Relaxed structures: PbSi5C6

One point defect at a time was put into PbSi5C6: C vacancy (site 4 of 6); C vacancy (site 5 of 6); O interstitial. The perfect cell has 36 atoms. Its lattice was held, and the atoms relaxed.

A neutral C vacancy (site 4 of 6) in PbSi5C6 (P3m1), 36-atom cell, relaxed in PBE (VASP):
{"group": "P31m", "cell": {"a": 5.537, "c": 15.867}, "sites": [["C", "1a", 0, 0, 0.4628], ["C", "2b", "1/3", "2/3", 0.4642], ["C", "2b", "1/3", "2/3", 0.777], ["C", "3c", 0, 0.3317, 0.6234], ["C", "3c", 0, 0.3325, 0.1489], ["C", "3c", 0, 0.6659, 0.3048], ["C", "3c", 0, 0.6727, 0.9276], ["Pb", "3c", 0, 0.3354, 0.9994], ["Si", "1a", 0, 0, 0.3433], ["Si", "1a", 0, 0, 0.6712], ["Si", "2b", "1/3", "2/3", 0.3442], ["Si", "2b", "1/3", "2/3", 0.6585], ["Si", "3c", 0, 0.3304, 0.5032], ["Si", "3c", 0, 0.6511, 0.8137], ["Si", "3c", 0, 0.6669, 0.1846]]}

A neutral C vacancy (site 5 of 6) in PbSi5C6 (P3m1), 36-atom cell, spin-polarized, relaxed in PBE (VASP):
{"group": "P31m", "cell": {"a": 5.537, "c": 15.867}, "sites": [["C", "1a", 0, 0, 0.7773], ["C", "2b", "1/3", "2/3", 0.4608], ["C", "2b", "1/3", "2/3", 0.7768], ["C", "3c", 0, 0.3306, 0.6174], ["C", "3c", 0, 0.3344, 0.1503], ["C", "3c", 0, 0.6663, 0.9331], ["C", "3c", 0, 0.668, 0.3072], ["Pb", "3c", 0, 0.3332, 0.0025], ["Si", "1a", 0, 0, 0.357], ["Si", "1a", 0, 0, 0.6572], ["Si", "2b", "1/3", "2/3", 0.3428], ["Si", "2b", "1/3", "2/3", 0.6565], ["Si", "3c", 0, 0.3453, 0.4969], ["Si", "3c", 0, 0.6668, 0.8167], ["Si", "3c", 0, 0.6694, 0.1871]]}

A neutral O interstitial in PbSi5C6 (P3m1), 36-atom cell, relaxed in PBE (VASP):
37
Lattice="0 5.537 0 -4.7951 2.7685 0 0 0 15.8672" pbc="T T T"
Pb -1.624 2.723 0.746
C -4.656 4.478 1.114
C -3.388 7.246 1.114
C -1.624 4.76 1.156
Si -4.752 4.568 2.955
Si -1.624 4.687 2.968
Si -3.292 7.336 2.955
C -1.624 0.96 3.557
C -3.195 3.669 3.558
C -0.054 3.669 3.558
Si -1.624 0.953 5.43
Si -3.212 3.696 5.429
Si -0.036 3.696 5.429
C -1.624 2.786 6.031
C -3.222 5.551 6.009
C -0.027 5.551 6.009
Si -0.027 0.028 7.893
Si -1.624 2.798 7.9
Si -3.222 5.565 7.893
C -1.624 0.959 8.487
C -3.223 3.72 8.495
C -0.026 3.72 8.495
Si -1.624 0.966 10.358
Si -3.221 3.733 10.368
Si -0.028 3.733 10.368
C -1.624 4.684 10.94
C -3.228 1.88 10.959
C -0.021 1.88 10.959
Si -0.012 1.857 12.839
Si -1.624 4.646 12.821
Si -3.237 7.394 12.839
C -1.624 2.796 13.284
C -0.02 0.02 13.43
C -3.229 5.557 13.43
O -1.624 3.371 14.603
Pb -3.21 5.479 15.74
Pb -0.039 5.479 15.74
